Relaxed structures: IrCu7

Shear strain was applied to IrCu7 between [100] and [001]. The strain is the decrease of the right angle between them, in hundredths of a radian. Only the atoms relaxed in the strained cells.

IrCu7 (P4/mmm), +1.8% shear strain between [100] and [001], relaxed in r2SCAN (VASP):
{"group": "P2/m", "cell": {"a": 3.641, "b": 3.641, "c": 7.187, "beta": 91.03}, "sites": [["Cu", "1a", 0, 0, 0], ["Cu", "1e", 0.5, 0.5, 0], ["Cu", "1h", 0.5, 0.5, 0.5], ["Cu", "2m", 0.4989, 0, 0.2431], ["Cu", "2n", 0.0004, 0.5, 0.2431], ["Ir", "1c", 0, 0, 0.5]]}

IrCu7 (P4/mmm), +1.8% shear strain between [100] and [001], relaxed in PBEsol (VASP):
{"group": "P2/m", "cell": {"a": 3.624, "b": 3.624, "c": 7.166, "beta": 91.03}, "sites": [["Cu", "1a", 0, 0, 0], ["Cu", "1e", 0.5, 0.5, 0], ["Cu", "1h", 0.5, 0.5, 0.5], ["Cu", "2m", 0.4988, 0, 0.2432], ["Cu", "2n", 0.0003, 0.5, 0.2432], ["Ir", "1c", 0, 0, 0.5]]}

IrCu7 (P4/mmm), +3.6% shear strain between [100] and [001], relaxed in r2SCAN (VASP):
{"group": "P2/m", "cell": {"a": 3.641, "b": 3.641, "c": 7.188, "beta": 92.06}, "sites": [["Cu", "1a", 0, 0, 0], ["Cu", "1e", 0.5, 0.5, 0], ["Cu", "1h", 0.5, 0.5, 0.5], ["Cu", "2m", 0.4976, 0, 0.2431], ["Cu", "2n", 0.0008, 0.5, 0.2431], ["Ir", "1c", 0, 0, 0.5]]}

IrCu7 (P4/mmm), +3.6% shear strain between [100] and [001], relaxed in PBEsol (VASP):
{"group": "P2/m", "cell": {"a": 3.624, "b": 3.624, "c": 7.167, "beta": 92.06}, "sites": [["Cu", "1a", 0, 0, 0], ["Cu", "1e", 0.5, 0.5, 0], ["Cu", "1h", 0.5, 0.5, 0.5], ["Cu", "2m", 0.4976, 0, 0.2432], ["Cu", "2n", 0.0006, 0.5, 0.2432], ["Ir", "1c", 0, 0, 0.5]]}

IrCu7 (P4/mmm), +5.4% shear strain between [100] and [001], relaxed in r2SCAN (VASP):
{"group": "P2/m", "cell": {"a": 3.642, "b": 3.641, "c": 7.189, "beta": 93.09}, "sites": [["Cu", "1a", 0, 0, 0], ["Cu", "1e", 0.5, 0.5, 0], ["Cu", "1h", 0.5, 0.5, 0.5], ["Cu", "2m", 0.4963, 0, 0.2431], ["Cu", "2n", 0.0011, 0.5, 0.2431], ["Ir", "1c", 0, 0, 0.5]]}

IrCu7 (P4/mmm), +5.4% shear strain between [100] and [001], relaxed in PBEsol (VASP):
{"group": "P2/m", "cell": {"a": 3.625, "b": 3.624, "c": 7.169, "beta": 93.09}, "sites": [["Cu", "1a", 0, 0, 0], ["Cu", "1e", 0.5, 0.5, 0], ["Cu", "1h", 0.5, 0.5, 0.5], ["Cu", "2m", 0.4964, 0, 0.2432], ["Cu", "2n", 0.0009, 0.5, 0.2433], ["Ir", "1c", 0, 0, 0.5]]}
